Magnetic moments of Ta10NiGa7 (P-31m)

The starting structure is that of Hf10CuSn7 (P-31m), with Cu replaced by Ni, Hf replaced by Ta, and Sn replaced by Ga.

VASP relaxed the atoms and the lattice in PBE, with PBE PAW potentials (Ni_pv, Ga_d, Ta_pv), a 520 eV cutoff, Gaussian smearing of 0.1 eV and 4×4×5 k-points along the computed cell's own vectors. The spins are collinear and spin–orbit coupling is left out, so no moment has an orbital part. An atom's moment is the part within a sphere round it, so the atoms' moments needn't add up to the cell's.

Computing times, on virtual CPUs of a shared server
Method | k-points | Work | Runs | Total CPU time
PBE (VASP) | 4×4×5 | 1 cell of 18 atoms, relaxed | 2 | 44 min
A total includes any relaxation, mostly from another method's geometry, and further runs for band edges, spin states, other properties or references, whose cells and meshes can differ.

The PBE formation energy is against the pure elements, each relaxed by the same method, and has no fitted corrections. In a test on known compounds, such values lay typically 0.05 eV per atom from measured enthalpies, and over 0.18 in one case of ten. It doesn't show whether the crystal is stable against other compounds.

The crystal is trigonal (P-31m). Its 18-atom cell in extended XYZ format, in Å:
18
Lattice="7.945 0 0 -3.9725 6.8806 0 0 0 5.4152" pbc="T T T"
Ni 0 0 2.708
Ga -1.528 2.646 1.342
Ga 2.445 4.235 1.342
Ga 3.055 0 1.342
Ga -2.445 4.235 4.073
Ga 1.528 2.646 4.073
Ga 4.89 0 4.073
Ga 0 0 0
Ta 0 4.587 2.708
Ta 3.973 2.294 2.708
Ta 3.973 2.294 0
Ta 0 4.587 0
Ta -2.874 4.977 1.393
Ta 1.099 1.903 1.393
Ta 5.747 0 1.393
Ta -1.099 1.903 4.022
Ta 2.874 4.977 4.022
Ta 2.198 0 4.022

Spin moments in μB, in the same order of atoms:
PBE: 0.00 0.00 0.00 0.00 0.00 0.00 0.00 0.00 0.00 0.00 0.00 0.00 0.00 0.00 0.00 0.00 0.00 0.00

Property | Method and value
Net spin moment of the 18-atom cell | PBE gives 0.00 μB
Formation energy | PBE gives −0.237 eV/atom
Volume | PBE gives 16.45 Å³ per atom

In PBE the state given has no atom with a moment of 0.1 μB or more, and no gap or one of under 0.1 eV. Its spins started with sizes of 1.5 μB on Ni. The crystal was relaxed from a start with parallel spins. No antiparallel start was tried, and one might keep its moments. The relaxation kept the symmetry of the atoms and their starting spins. Any distortions of under 0.02 Å were then averaged out.